Relaxed structures: BaHfZn2

A uniaxial stress strained BaHfZn2 along [110]. Positive strain is tensile. Indices refer to the conventional cell of the ordered crystal (P4/mmm). The atoms and the rest of the lattice relaxed, so that the only stress is the imposed one.

BaHfZn2 (P4/mmm), relaxed in PBEsol (our DFT code):
{"group": "P4/mmm", "cell": {"a": 3.42, "c": 7.729}, "sites": [["Ba", "1b", 0, 0, 0.5], ["Hf", "1a", 0, 0, 0], ["Zn", "2h", 0.5, 0.5, 0.1857]]}

BaHfZn2 (P4/mmm), relaxed in r2SCAN (our DFT code):
{"group": "P4/mmm", "cell": {"a": 3.466, "c": 7.821}, "sites": [["Ba", "1b", 0, 0, 0.5], ["Hf", "1a", 0, 0, 0], ["Zn", "2h", 0.5, 0.5, 0.1817]]}

BaHfZn2 (P4/mmm), relaxed in PBE (CP2K):
{"group": "P4/mmm", "cell": {"a": 3.539, "c": 7.798}, "sites": [["Ba", "1b", 0, 0, 0.5], ["Hf", "1a", 0, 0, 0], ["Zn", "2h", 0.5, 0.5, 0.1806]]}

BaHfZn2 (P4/mmm), -2% uniaxial strain along [110], relaxed in PBEsol (our DFT code):
{"group": "Cmmm", "cell": {"a": 4.739, "b": 4.806, "c": 7.834}, "sites": [["Ba", "2d", 0, 0, 0.5], ["Hf", "2a", 0, 0, 0], ["Zn", "4l", 0, 0.5, 0.1884]]}

BaHfZn2 (P4/mmm), -2% uniaxial strain along [110], relaxed in PBE (CP2K):
{"group": "Cmmm", "cell": {"a": 4.907, "b": 4.971, "c": 7.892}, "sites": [["Ba", "2d", 0, 0, 0.5], ["Hf", "2a", 0, 0, 0], ["Zn", "4l", 0, 0.5, 0.1853]]}

BaHfZn2 (P4/mmm), -1% uniaxial strain along [110], relaxed in PBEsol (our DFT code):
{"group": "Cmmm", "cell": {"a": 4.788, "b": 4.82, "c": 7.782}, "sites": [["Ba", "2d", 0, 0, 0.5], ["Hf", "2a", 0, 0, 0], ["Zn", "4l", 0, 0.5, 0.187]]}

BaHfZn2 (P4/mmm), -1% uniaxial strain along [110], relaxed in PBE (CP2K):
{"group": "Cmmm", "cell": {"a": 4.957, "b": 4.988, "c": 7.837}, "sites": [["Ba", "2d", 0, 0, 0.5], ["Hf", "2a", 0, 0, 0], ["Zn", "4l", 0, 0.5, 0.1838]]}

BaHfZn2 (P4/mmm), +1% uniaxial strain along [110], relaxed in PBEsol (our DFT code):
{"group": "Cmmm", "cell": {"a": 4.853, "b": 4.884, "c": 7.675}, "sites": [["Ba", "2d", 0, 0, 0.5], ["Hf", "2a", 0, 0, 0], ["Zn", "4l", 0, 0.5, 0.1845]]}

BaHfZn2 (P4/mmm), +1% uniaxial strain along [110], relaxed in PBE (CP2K):
{"group": "Cmmm", "cell": {"a": 5.014, "b": 5.057, "c": 7.761}, "sites": [["Ba", "2d", 0, 0, 0.5], ["Hf", "2a", 0, 0, 0], ["Zn", "4l", 0, 0.5, 0.18]]}

BaHfZn2 (P4/mmm), +2% uniaxial strain along [110], relaxed in PBEsol (our DFT code):
{"group": "Cmmm", "cell": {"a": 4.868, "b": 4.933, "c": 7.627}, "sites": [["Ba", "2d", 0, 0, 0.5], ["Hf", "2a", 0, 0, 0], ["Zn", "4l", 0, 0.5, 0.1834]]}

BaHfZn2 (P4/mmm), +2% uniaxial strain along [110], relaxed in r2SCAN (our DFT code):
{"group": "Cmmm", "cell": {"a": 4.931, "b": 5.001, "c": 7.726}, "sites": [["Ba", "2d", 0, 0, 0.5], ["Hf", "2a", 0, 0, 0], ["Zn", "4l", 0, 0.5, 0.1797]]}

BaHfZn2 (P4/mmm), +2% uniaxial strain along [110], relaxed in PBE (CP2K):
{"group": "Cmmm", "cell": {"a": 5.021, "b": 5.107, "c": 7.725}, "sites": [["Ba", "2d", 0, 0, 0.5], ["Hf", "2a", 0, 0, 0], ["Zn", "4l", 0, 0.5, 0.1798]]}

BaHfZn2 (P4/mmm), +2% uniaxial strain along [110], other dimensions held, relaxed in PBEsol (our DFT code):
{"group": "Cmmm", "cell": {"a": 4.836, "b": 4.933, "c": 7.729}, "sites": [["Ba", "2d", 0, 0, 0.5], ["Hf", "2a", 0, 0, 0], ["Zn", "4l", 0, 0.5, 0.1838]]}

BaHfZn2 (P4/mmm), +2% uniaxial strain along [110], other dimensions held, relaxed in PBE (CP2K):
{"group": "Cmmm", "cell": {"a": 5.007, "b": 5.107, "c": 7.798}, "sites": [["Ba", "2d", 0, 0, 0.5], ["Hf", "2a", 0, 0, 0], ["Zn", "4l", 0, 0.5, 0.1797]]}
